Relaxed structures: Sr2AgPd3Al4

In Sr2AgPd3Al4, every Sr atom was replaced by Na, Ca or Ba. Each began in the structure of Sr2AgPd3Al4, and the atoms and the lattice relaxed within its symmetry.

Sr2AgPd3Al4 (P-4m2), relaxed in PBEsol (VASP):
{"group": "P-4m2", "cell": {"a": 4.433, "c": 10.213}, "sites": [["Ag", "1b", 0.5, 0.5, 0], ["Al", "1c", 0.5, 0.5, 0.5], ["Al", "1d", 0, 0, 0.5], ["Al", "2g", 0, 0.5, 0.1263], ["Pd", "1a", 0, 0, 0], ["Pd", "2g", 0, 0.5, 0.3747], ["Sr", "2g", 0, 0.5, 0.7526]]}

Na2AgPd3Al4 (P-4m2), relaxed in PBEsol (VASP):
{"group": "P-4m2", "cell": {"a": 4.282, "c": 10.16}, "sites": [["Ag", "1b", 0.5, 0.5, 0], ["Al", "1c", 0.5, 0.5, 0.5], ["Al", "1d", 0, 0, 0.5], ["Al", "2g", 0, 0.5, 0.1329], ["Na", "2g", 0, 0.5, 0.7515], ["Pd", "1a", 0, 0, 0], ["Pd", "2g", 0, 0.5, 0.3731]]}

Ca2AgPd3Al4 (P-4m2), relaxed in PBEsol (VASP):
{"group": "P-4m2", "cell": {"a": 4.239, "c": 10.534}, "sites": [["Ag", "1b", 0.5, 0.5, 0], ["Al", "1c", 0.5, 0.5, 0.5], ["Al", "1d", 0, 0, 0.5], ["Al", "2g", 0, 0.5, 0.1333], ["Ca", "2g", 0, 0.5, 0.7483], ["Pd", "1a", 0, 0, 0], ["Pd", "2g", 0, 0.5, 0.3686]]}

Ba2AgPd3Al4 (P-4m2), relaxed in PBEsol (VASP):
{"group": "P-4m2", "cell": {"a": 4.498, "c": 10.485}, "sites": [["Ag", "1b", 0.5, 0.5, 0], ["Al", "1c", 0.5, 0.5, 0.5], ["Al", "1d", 0, 0, 0.5], ["Al", "2g", 0, 0.5, 0.1208], ["Ba", "2g", 0, 0.5, 0.752], ["Pd", "1a", 0, 0, 0], ["Pd", "2g", 0, 0.5, 0.3776]]}

Ca2AgPd3Al4 (P-4m2), held on the lattice of Sr2AgPd3Al4, relaxed in r2SCAN (VASP):
{"group": "P-4m2", "cell": {"a": 4.533, "c": 9.987}, "sites": [["Ag", "1b", 0.5, 0.5, 0], ["Al", "1c", 0.5, 0.5, 0.5], ["Al", "1d", 0, 0, 0.5], ["Al", "2g", 0, 0.5, 0.1265], ["Ca", "2g", 0, 0.5, 0.7549], ["Pd", "1a", 0, 0, 0], ["Pd", "2g", 0, 0.5, 0.3775]]}

Ca2AgPd3Al4 (P-4m2), held on the lattice of Sr2AgPd3Al4, relaxed in PBEsol (VASP):
{"group": "P-4m2", "cell": {"a": 4.434, "c": 10.207}, "sites": [["Ag", "1b", 0.5, 0.5, 0], ["Al", "1c", 0.5, 0.5, 0.5], ["Al", "1d", 0, 0, 0.5], ["Al", "2g", 0, 0.5, 0.1286], ["Ca", "2g", 0, 0.5, 0.7536], ["Pd", "1a", 0, 0, 0], ["Pd", "2g", 0, 0.5, 0.3739]]}
